Monoclinic CaZn2S3 from first principles

CaZn2S3 was derived from CaMg2S3 (Immm) by rearranging the Mg and Ca atoms into a pattern of space group C2/m, then replacing Mg by Zn.

PBEsol: plane-wave DFT (our DFT code), gave the structure
HSE06: hybrid DFT (our DFT code), relaxed for itself
PET-OMat-S: machine-learned potential, relaxed for itself

Computing times, on virtual CPUs of a shared AMD EPYC server
Method | k-points | One run
PBEsol (our DFT code) | 5×5×4 | 43 s on 1 CPU
r2SCAN (our DFT code) | 5×5×4 | 38 s on 1 CPU
HSE06 (our DFT code) | 3×3×3 | 87 s on 1 CPU
HSE12 (our DFT code) | 3×3×3 | 97 s on 1 CPU
PET-OMat-S | n/a | under 1 s on 1 CPU
One run is the wall time to compute the 12-atom cell from scratch, at fixed geometry with those k-points, plus any analysis of its bands, orbitals and charges, which differs between methods. Semilocal runs correct the energies, forces and stresses of HSE06 (our DFT code) and HSE12 (our DFT code) for a coarse k-mesh, and a single run's time leaves them out.

A machine-learned potential finds that this structure, once disturbed, distorts and gains at least 73 meV per atom. The formation energy's elemental references include the S8 molecule. The HSE06 k-mesh is coarse, which can put its gap about 0.05 eV off.

data_CaZn2S3
_symmetry_space_group_name_H-M 'C2/m'
_symmetry_Int_Tables_number 12
_cell_length_a 6.439
_cell_length_b 11.101
_cell_length_c 6.379
_cell_angle_alpha 90
_cell_angle_beta 109.3
_cell_angle_gamma 90
loop_
_atom_site_label
_atom_site_fract_x
_atom_site_fract_y
_atom_site_fract_z
Zn1 0 0 0.5
Zn2 0 0.5 0
Zn3 0 0.1638 0
Ca1 0 0.3312 0.5
S1 0.2448 0.3418 0.2199
S2 0.2161 0 0.2484

Property | Method and value
Band gap (eV) | PBEsol gives 1.57, HSE06 gives 2.65
Formation energy (eV/atom) | PBEsol gives −1.073, HSE06 gives −1.174, PET-OMat-S gives −1.012
Volume per atom (Å³) | PBEsol gives 17.93, HSE06 gives 18.59, PET-OMat-S gives 18.97
Bulk modulus (GPa) | PBEsol gives 79
Harmonic-mean hole mass (m_e) | PBEsol gives 0.50, HSE06 gives 0.54

In PBEsol the gap is indirect; the valence edge is mainly S p. HLE16 in the program VASP disagrees on the harmonic-mean hole mass, giving 0.79 m_e.

At 0 K, PBEsol finds it unstable, with imaginary vibration at the zone centre (down to 54i cm⁻¹).